Relaxed structures: AgBiPI

Films of AgBiPI with (11-20) faces were cut to different thicknesses. Each has the bulk's composition, and bare surfaces. Indices refer to the conventional cell of the ordered crystal (R3m). The in-plane lattice was held at the bulk's, and all atoms relaxed.

AgBiPI (R3m), relaxed in PBEsol (VASP):
{"group": "R3m", "cell": {"a": 4.074, "c": 21.48}, "sites": [["Ag", "3a", 0, 0, 0.0153], ["Bi", "3a", 0, 0, 0.4791], ["I", "3a", 0, 0, 0.2615], ["P", "3a", 0, 0, 0.7441]]}

The (11-20) surface of AgBiPI (R3m), 4.1 Å film, relaxed in PBEsol (VASP):
8
Lattice="7.5363 0 0 -2.2023 6.7039 0 0 0 15.037" pbc="T T F"
I 1.246 2.016 6.349
P 3.991 4.761 6.609
Bi 1.992 6.573 6.589
Ag 7.208 0.057 7.546
Ag 6.107 3.409 7.491
P 5.092 1.409 8.428
Bi 3.093 3.221 8.448
I 0.145 5.368 8.688

The (11-20) surface of AgBiPI (R3m), 6.1 Å film, relaxed in PBEsol (VASP):
12
Lattice="7.5363 0 0 -2.2023 6.7039 0 0 0 17.074" pbc="T T F"
I 0.686 1.714 6.071
Bi 2.433 6.659 6.476
Ag 6.132 3.27 7.077
P 4.255 4.955 7.391
Ag 0.081 0.465 8.537
P 4.833 1.532 8.537
Bi 2.625 3.118 8.537
I 0.121 5.264 8.537
P 4.255 4.955 9.683
Ag 6.132 3.27 9.997
Bi 2.433 6.659 10.598
I 0.686 1.714 11.003

The (11-20) surface of AgBiPI (R3m), 8.1 Å film, relaxed in PBEsol (VASP):
16
Lattice="7.5363 0 0 -2.2023 6.7039 0 0 0 19.111" pbc="T T F"
I 1.306 1.886 5.927
Bi 4.655 0.607 6.273
P 3.396 4.935 6.325
Ag 5.186 6.447 6.792
Ag -0.421 2.337 8.117
I -0.39 5.183 8.315
Bi 2.796 3.611 8.532
P 4.808 1.808 8.587
P 3.707 5.16 10.524
Bi 3.897 0.259 10.579
I 0.711 1.831 10.796
Ag -1.522 5.689 10.993
Ag 6.287 3.095 12.319
P 4.498 1.583 12.786
Bi 3.554 3.959 12.838
I 0.205 5.238 13.184
